Re3Se2Te4 (P-6m2)

This crystal was modelled from W3Se2Te4 (P-6m2) by replacing W by Re.

Method
r2SCAN+rVV10: meta-GGA DFT (VASP), gave the structure
HSE06: hybrid DFT (VASP), at the r2SCAN+rVV10 geometry
rev-vdW-DF2: plane-wave DFT (VASP), relaxed for itself
LDA: plane-wave DFT (GPAW), at the r2SCAN+rVV10 geometry

Computing times, on virtual CPUs of a shared Intel Xeon server
Method | k-points | One run
r2SCAN+rVV10 (VASP) | 10×10×2 | not given
rev-vdW-DF2 (VASP) | 10×10×2 | not given
LDA (GPAW) | 10×10×2 | 6.1 min on 2 CPUs
r2SCAN+SOC (VASP) | 10×10×2 | not given
HSE06 (VASP) | 10×10×2 | not given
HSEsol (VASP) | 6×6×1 | not given
One run is the wall time to compute the 9-atom cell from scratch, at fixed geometry with those k-points, plus any analysis of its bands, orbitals and charges, which differs between methods. HSE06 (VASP) takes its exact exchange from every second k-point along each axis.

A machine-learned potential finds that this structure, once disturbed, distorts and gains at least 104 meV per atom. r2SCAN+rVV10 tends to overstate a metal's moments. HSE06 tends to make a metal's bands too wide and its moments too large, so a GGA is often nearer to measurement. The density of states is a broadened average over interpolated bands, and can be 20% or more from the value at the Fermi level itself. The spins were started parallel, and another order may lie lower.

Structure
Hexagonal, P-6m2 (No. 187), with a = 3.553 Å, c = 20.661 Å
Se 2g (0, 0, 0.0727)
Te 2i (2/3, 1/3, 0.2319), 2i (2/3, 1/3, 0.4001)
Re 1e (2/3, 1/3, 0), 2g (0, 0, 0.3160)

Properties
Method | Formation energy (eV/atom) | Spin moment per atom (μB) | Volume per atom (Å³) | Density of states at E_F (states/eV per atom)
r2SCAN+rVV10 | 0.091 | 0.26 | 25.09 | 0.53
HSE06 | n/a | 0.25 | n/a | 0.32
rev-vdW-DF2 | 0.153 | 0.12 | 24.58 | 1.00
LDA | n/a | 0.00 | n/a | 1.05

It has no band gap in r2SCAN+rVV10, and the states at the Fermi level are mainly Re d. It has none in HSE06 either.

Stability
In r2SCAN+rVV10 it is unstable against its elements.